Relaxed structures: MgCdSTe

Biaxial strain was applied to MgCdSTe in the (11-20) plane. Positive strain is tensile. Indices refer to the conventional cell of the ordered crystal (R3m). The atoms and the rest of the lattice relaxed, so that the only stress is the imposed one.

MgCdSTe (R3m), -1% biaxial strain in the (11-20) plane, relaxed in PBE (VASP):
{"group": "Cm", "cell": {"a": 7.458, "b": 4.387, "c": 7.538, "beta": 109.25}, "sites": [["Cd", "2a", 0.4887, 0.5, 0.9701], ["Mg", "2a", 0.0097, 0.5, 0.532], ["S", "2a", 0.3707, 0.5, 0.6103], ["Te", "2a", 0.3808, 0, 0.1376]]}

MgCdSTe (R3m), -0.5% biaxial strain in the (11-20) plane, relaxed in PBE (VASP):
{"group": "Cm", "cell": {"a": 7.495, "b": 4.368, "c": 7.576, "beta": 109.25}, "sites": [["Cd", "2a", 0.4893, 0.5, 0.9699], ["Mg", "2a", 0.01, 0.5, 0.5313], ["S", "2a", 0.3707, 0.5, 0.6111], ["Te", "2a", 0.38, 0, 0.1377]]}

MgCdSTe (R3m), +0.5% biaxial strain in the (11-20) plane, relaxed in PBE (VASP):
{"group": "Cm", "cell": {"a": 7.571, "b": 4.331, "c": 7.652, "beta": 109.25}, "sites": [["Cd", "2a", 0.0095, 0, 0.0305], ["Mg", "2a", 0.4896, 0, 0.47], ["S", "2a", 0.1293, 0, 0.3873], ["Te", "2a", 0.1215, 0.5, 0.8622]]}

MgCdSTe (R3m), +1% biaxial strain in the (11-20) plane, relaxed in PBE (VASP):
{"group": "Cm", "cell": {"a": 7.608, "b": 4.314, "c": 7.691, "beta": 109.25}, "sites": [["Cd", "2a", 0.009, 0, 0.0306], ["Mg", "2a", 0.4894, 0, 0.4706], ["S", "2a", 0.1293, 0, 0.3865], ["Te", "2a", 0.1223, 0.5, 0.8622]]}

MgCdSTe (R3m), +1% biaxial strain in the (11-20) plane, other dimensions held, relaxed in PBE (VASP):
{"group": "Cm", "cell": {"a": 7.608, "b": 4.349, "c": 7.691, "beta": 109.25}, "sites": [["Cd", "2a", 0.4907, 0.5, 0.97], ["Mg", "2a", 0.0102, 0.5, 0.5295], ["S", "2a", 0.3709, 0.5, 0.6134], ["Te", "2a", 0.3782, 0, 0.1371]]}
